Relaxed structures: LaIrGe3

The amount of Si in LaIrGe3 was varied, by putting it in place of one Ge atom (4-fold site) in cells of 25 and 10 atoms. In each cell the atoms and the lattice relaxed.

Si substituting for Ge (4-fold site) in LaIrGe3 (I4mm), 6.67% Si, relaxed in r2SCAN (VASP):
25
Lattice="-2.2142 6.6722 -5.0386 6.644 2.2245 -5.0386 -6.644 -2.2245 -5.0386" pbc="T T T"
Ge -2.198 4.452 -11.661
Ge -0.004 6.674 -11.661
Ge -0.002 0.04 -10.086
Ge -4.429 4.448 -10.085
Ge 0.002 4.408 -10.086
La -2.21 2.228 -9.279
La -2.205 6.67 -9.28
La 2.215 6.672 -9.283
Ir -4.496 0 -7.654
Ir -0.011 0.001 -7.675
Ir -4.429 4.448 -7.677
Ir 0.011 4.447 -7.675
Ir 4.496 4.448 -7.654
Si -6.644 0 -6.646
Ge -2.238 0.001 -6.629
Ge -4.448 2.227 -6.622
Ge 0 2.224 -6.619
Ge 4.448 2.221 -6.622
Ge -2.21 4.447 -6.623
Ge 2.238 4.447 -6.629
Ge -0.016 6.669 -6.622
Ge -2.215 2.219 -5.032
Ge 2.215 2.23 -5.032
La -4.433 -0.004 -4.24
La -0.009 4.451 -4.241

Si substituting for Ge (4-fold site) in LaIrGe3 (I4mm), 6.67% Si, relaxed in PBEsol (Quantum ESPRESSO):
25
Lattice="-2.1961 6.6169 -5.0105 6.5894 2.206 -5.0105 -6.5894 -2.206 -5.0105" pbc="T T T"
Ge -2.183 4.415 -11.593
Ge -0.004 6.617 -11.591
Ge -0.002 0.041 -10.037
Ge -4.393 4.411 -10.034
Ge 0.002 4.371 -10.037
La -2.191 2.21 -9.224
La -2.189 6.615 -9.222
La 2.197 6.617 -9.226
Ir -4.457 0 -7.618
Ir -0.011 0.002 -7.639
Ir -4.393 4.411 -7.641
Ir 0.011 4.41 -7.639
Ir 4.458 4.411 -7.618
Si -6.589 0 -6.602
Ge -2.219 0.003 -6.589
Ge -4.406 2.209 -6.582
Ge 0 2.206 -6.579
Ge 4.406 2.202 -6.582
Ge -2.192 4.411 -6.58
Ge 2.219 4.408 -6.589
Ge -0.013 6.613 -6.582
Ge -2.196 2.202 -5.01
Ge 2.197 2.209 -5.01
La -4.398 -0.004 -4.213
La -0.007 4.413 -4.212

Si substituting for Ge (4-fold site) in LaIrGe3 (I4mm), 16.7% Si, relaxed in r2SCAN (VASP):
10
Lattice="-2.1962 -2.2211 5.0352 2.1962 2.2211 5.0352 -4.4002 4.4498 0" pbc="T T T"
La -2.211 2.218 0.796
Ir -0.055 -0.001 2.416
Si -2.198 0.002 3.428
Ge -2.202 4.448 3.447
Ge -4.398 2.227 3.457
Ge -0.002 2.223 3.455
Ge -2.197 -2.178 5.031
Ge -2.199 2.181 5.031
La -4.389 4.457 5.831
Ir -2.145 2.226 7.451

Si substituting for Ge (4-fold site) in LaIrGe3 (I4mm), 16.7% Si, relaxed in PBEsol (Quantum ESPRESSO):
10
Lattice="-2.179 -2.2031 5.0078 2.179 2.2031 5.0078 -4.363 4.411 0" pbc="T T T"
La -2.191 2.198 0.795
Ir -0.053 -0.001 2.397
Si -2.18 0.001 3.416
Ge -4.362 2.207 3.441
Ge -0.001 2.204 3.439
Ge -2.183 4.41 3.433
Ge -2.179 -2.16 4.998
Ge -2.182 2.162 4.998
La -4.354 4.419 5.803
Ir -2.128 2.207 7.404
